Relaxed structures: NbIr3

In NbIr3, one Nb atom in 8 was replaced by Al or Zn. All runs used one cell of 32 atoms, in which the atoms and the lattice relaxed.

NbIr3 (Pm-3m), relaxed in r2SCAN+D3(BJ) (our DFT code):
{"group": "Pm-3m", "cell": {"a": 3.885}, "sites": [["Ir", "3c", 0, 0.5, 0.5], ["Nb", "1a", 0, 0, 0]]}

Al substituting for Nb in NbIr3 (Pm-3m), 1 in 8, relaxed in r2SCAN (our DFT code):
{"group": "Pm-3m", "cell": {"a": 7.782}, "sites": [["Al", "1a", 0, 0, 0], ["Ir", "12i", 0, 0.2501, 0.2501], ["Ir", "12j", 0.2503, 0.2503, 0.5], ["Nb", "1b", 0.5, 0.5, 0.5], ["Nb", "3c", 0, 0.5, 0.5], ["Nb", "3d", 0, 0, 0.5]]}

Al substituting for Nb in NbIr3 (Pm-3m), 1 in 8, relaxed in PBEsol (our DFT code):
{"group": "Pm-3m", "cell": {"a": 7.748}, "sites": [["Al", "1a", 0, 0, 0], ["Ir", "12i", 0, 0.2502, 0.2502], ["Ir", "12j", 0.2503, 0.2503, 0.5], ["Nb", "1b", 0.5, 0.5, 0.5], ["Nb", "3c", 0, 0.5, 0.5], ["Nb", "3d", 0, 0, 0.5]]}

Al substituting for Nb in NbIr3 (Pm-3m), 1 in 8, relaxed in OFR2 (VASP):
{"group": "Pm-3m", "cell": {"a": 7.761}, "sites": [["Al", "1a", 0, 0, 0], ["Ir", "12i", 0, 0.2501, 0.2501], ["Ir", "12j", 0.2503, 0.2503, 0.5], ["Nb", "1b", 0.5, 0.5, 0.5], ["Nb", "3c", 0, 0.5, 0.5], ["Nb", "3d", 0, 0, 0.5]]}

Al substituting for Nb in NbIr3 (Pm-3m), 1 in 8, relaxed in r2SCAN+D3(BJ) (our DFT code):
{"group": "Pm-3m", "cell": {"a": 7.753}, "sites": [["Al", "1a", 0, 0, 0], ["Ir", "12i", 0, 0.2499, 0.2499], ["Ir", "12j", 0.2502, 0.2502, 0.5], ["Nb", "1b", 0.5, 0.5, 0.5], ["Nb", "3c", 0, 0.5, 0.5], ["Nb", "3d", 0, 0, 0.5]]}

Al substituting for Nb in NbIr3 (Pm-3m), 1 in 8, relaxed in HSE06 (our DFT code):
{"group": "Pm-3m", "cell": {"a": 7.745}, "sites": [["Al", "1a", 0, 0, 0], ["Ir", "12i", 0, 0.2504, 0.2504], ["Ir", "12j", 0.2502, 0.2502, 0.5], ["Nb", "1b", 0.5, 0.5, 0.5], ["Nb", "3c", 0, 0.5, 0.5], ["Nb", "3d", 0, 0, 0.5]]}

Zn substituting for Nb in NbIr3 (Pm-3m), 1 in 8, relaxed in r2SCAN (our DFT code):
{"group": "Pm-3m", "cell": {"a": 7.783}, "sites": [["Ir", "12i", 0, 0.2507, 0.2507], ["Ir", "12j", 0.2505, 0.2505, 0.5], ["Nb", "1b", 0.5, 0.5, 0.5], ["Nb", "3c", 0, 0.5, 0.5], ["Nb", "3d", 0, 0, 0.5], ["Zn", "1a", 0, 0, 0]]}

Zn substituting for Nb in NbIr3 (Pm-3m), 1 in 8, relaxed in PBEsol (our DFT code):
{"group": "Pm-3m", "cell": {"a": 7.748}, "sites": [["Ir", "12i", 0, 0.2506, 0.2506], ["Ir", "12j", 0.2504, 0.2504, 0.5], ["Nb", "1b", 0.5, 0.5, 0.5], ["Nb", "3c", 0, 0.5, 0.5], ["Nb", "3d", 0, 0, 0.5], ["Zn", "1a", 0, 0, 0]]}

Zn substituting for Nb in NbIr3 (Pm-3m), 1 in 8, relaxed in OFR2 (VASP):
{"group": "Pm-3m", "cell": {"a": 7.762}, "sites": [["Ir", "12i", 0, 0.2506, 0.2506], ["Ir", "12j", 0.2505, 0.2505, 0.5], ["Nb", "1b", 0.5, 0.5, 0.5], ["Nb", "3c", 0, 0.5, 0.5], ["Nb", "3d", 0, 0, 0.5], ["Zn", "1a", 0, 0, 0]]}

Zn substituting for Nb in NbIr3 (Pm-3m), 1 in 8, relaxed in r2SCAN+D3(BJ) (our DFT code):
{"group": "Pm-3m", "cell": {"a": 7.754}, "sites": [["Ir", "12i", 0, 0.2505, 0.2505], ["Ir", "12j", 0.2504, 0.2504, 0.5], ["Nb", "1b", 0.5, 0.5, 0.5], ["Nb", "3c", 0, 0.5, 0.5], ["Nb", "3d", 0, 0, 0.5], ["Zn", "1a", 0, 0, 0]]}

Zn substituting for Nb in NbIr3 (Pm-3m), 1 in 8, relaxed in HSE06 (our DFT code):
{"group": "Pm-3m", "cell": {"a": 7.748}, "sites": [["Ir", "12i", 0, 0.2513, 0.2513], ["Ir", "12j", 0.2503, 0.2503, 0.5], ["Nb", "1b", 0.5, 0.5, 0.5], ["Nb", "3c", 0, 0.5, 0.5], ["Nb", "3d", 0, 0, 0.5], ["Zn", "1a", 0, 0, 0]]}
